Monoclinic ScGa2Y3N6 from first principles

This crystal was modelled from ScInN2 (R-3m; itself made from ScN by substitution) by replacing 66.7% of the Sc by Ga in an ordered pattern, then replacing In by Y.

Method
Structure relaxed by r2SCAN in the program VASP. Also run on that structure: the hybrid PBE0 (VASP). Relaxed separately: PBEsol (VASP).

Computing times, on virtual CPUs of a shared Intel Xeon server
Method | k-points | One run
r2SCAN (VASP) | 5×5×5 | not given
PBEsol (VASP) | 5×5×5 | not given
rSCAN (GPAW) | 5×5×5 | 18 min on 8 CPUs
PBE0 (VASP) | 3×3×3 | not given
One run is the wall time to compute the 12-atom cell from scratch, at fixed geometry with those k-points, plus any analysis of its bands, orbitals and charges, which differs between methods.

A machine-learned potential finds that this structure, once disturbed, distorts and gains at least 20 meV per atom. The PBE0 k-mesh misses a band edge, which was reached by a step of 0.47 eV along the r2SCAN bands.

Structure
{"space_group": "C2/m (No. 12)", "abc_angstrom": [5.728, 9.881, 5.607], "angles": [90, 110.16, 90], "sites": [["N", "8j", 0.256, 0.3322, 0.2669], ["N", "4i", 0.26, 0, 0.2702], ["Sc", "2c", 0, 0, 0.5], ["Ga", "4h", 0, 0.3347, 0.5], ["Y", "4g", 0, 0.1678, 0], ["Y", "2b", 0, 0.5, 0]]}

Stability
At 0 K, PBEsol finds no imaginary vibration at the zone centre.

Properties
Property | Method and value
Band gap (eV) | r2SCAN gives 1.35, PBE0 gives 2.73, PBEsol gives 0.83
Formation energy (eV/atom) | r2SCAN gives −1.317, PBEsol gives −1.231
Volume per atom (Å³) | r2SCAN gives 12.41, PBEsol gives 12.20
Bulk modulus (GPa) | PBEsol gives 182
Harmonic-mean hole mass (m_e) | r2SCAN gives 0.49, PBEsol gives 0.45
Shear modulus (GPa) | PBEsol gives 69

In r2SCAN the gap is indirect; the valence edge is mainly N p; the conduction edge is mainly Y d and Sc d. The machine-learned potential SevenNet-0 disagrees on the shear modulus, giving 47 GPa.